Relaxed structures: PtNi3Ge4

Biaxial strain was applied to PtNi3Ge4 in the (100) plane. Positive strain is tensile. Indices refer to the conventional cell of the ordered crystal (Pm). The atoms and the rest of the lattice relaxed, so that the only stress is the imposed one.

PtNi3Ge4 (Pm), -1% biaxial strain in the (100) plane, relaxed in PBE:
{"group": "Pm", "cell": {"a": 5.526, "b": 3.529, "c": 5.916, "beta": 90.17}, "sites": [["Ge", "1a", 0.1943, 0, 0.5958], ["Ge", "1a", 0.6852, 0, 0.8974], ["Ge", "1b", 0.3264, 0.5, 0.08], ["Ge", "1b", 0.8006, 0.5, 0.4268], ["Ni", "1a", 0.5026, 0, 0.315], ["Ni", "1b", 0.4895, 0.5, 0.6917], ["Ni", "1b", 0.9984, 0.5, 0.8053], ["Pt", "1a", 0.0031, 0, 0.188]]}

PtNi3Ge4 (Pm), -0.5% biaxial strain in the (100) plane, relaxed in PBE:
{"group": "Pm", "cell": {"a": 5.495, "b": 3.547, "c": 5.946, "beta": 90.15}, "sites": [["Ge", "1a", 0.1947, 0, 0.5961], ["Ge", "1a", 0.6859, 0, 0.8969], ["Ge", "1b", 0.3261, 0.5, 0.08], ["Ge", "1b", 0.8002, 0.5, 0.4263], ["Ni", "1a", 0.5022, 0, 0.3141], ["Ni", "1b", 0.4899, 0.5, 0.6928], ["Ni", "1b", 0.9983, 0.5, 0.8048], ["Pt", "1a", 0.0027, 0, 0.1889]]}

PtNi3Ge4 (Pm), +0.5% biaxial strain in the (100) plane, relaxed in PBE:
{"group": "Pm", "cell": {"a": 5.439, "b": 3.582, "c": 6.006, "beta": 90.13}, "sites": [["Ge", "1a", 0.1958, 0, 0.5967], ["Ge", "1a", 0.6876, 0, 0.896], ["Ge", "1b", 0.3251, 0.5, 0.08], ["Ge", "1b", 0.7989, 0.5, 0.4254], ["Ni", "1a", 0.5014, 0, 0.3122], ["Ni", "1b", 0.4908, 0.5, 0.6953], ["Ni", "1b", 0.9983, 0.5, 0.8035], ["Pt", "1a", 0.0019, 0, 0.1909]]}

PtNi3Ge4 (Pm), +1% biaxial strain in the (100) plane, relaxed in PBE:
{"group": "Pm", "cell": {"a": 5.411, "b": 3.6, "c": 6.036, "beta": 90.12}, "sites": [["Ge", "1a", 0.1966, 0, 0.597], ["Ge", "1a", 0.6886, 0, 0.8956], ["Ge", "1b", 0.3245, 0.5, 0.08], ["Ge", "1b", 0.7981, 0.5, 0.4249], ["Ni", "1a", 0.5011, 0, 0.3112], ["Ni", "1b", 0.4912, 0.5, 0.6966], ["Ni", "1b", 0.9982, 0.5, 0.8027], ["Pt", "1a", 0.0016, 0, 0.192]]}

PtNi3Ge4 (Pm), +1% biaxial strain in the (100) plane, other dimensions held, relaxed in PBE:
{"group": "Pm", "cell": {"a": 5.467, "b": 3.6, "c": 6.036, "beta": 90.14}, "sites": [["Ge", "1a", 0.1969, 0, 0.5966], ["Ge", "1a", 0.6888, 0, 0.8963], ["Ge", "1b", 0.3235, 0.5, 0.0801], ["Ge", "1b", 0.7981, 0.5, 0.425], ["Ni", "1a", 0.5006, 0, 0.3115], ["Ni", "1b", 0.4918, 0.5, 0.6963], ["Ni", "1b", 0.999, 0.5, 0.8026], ["Pt", "1a", 0.0012, 0, 0.1917]]}
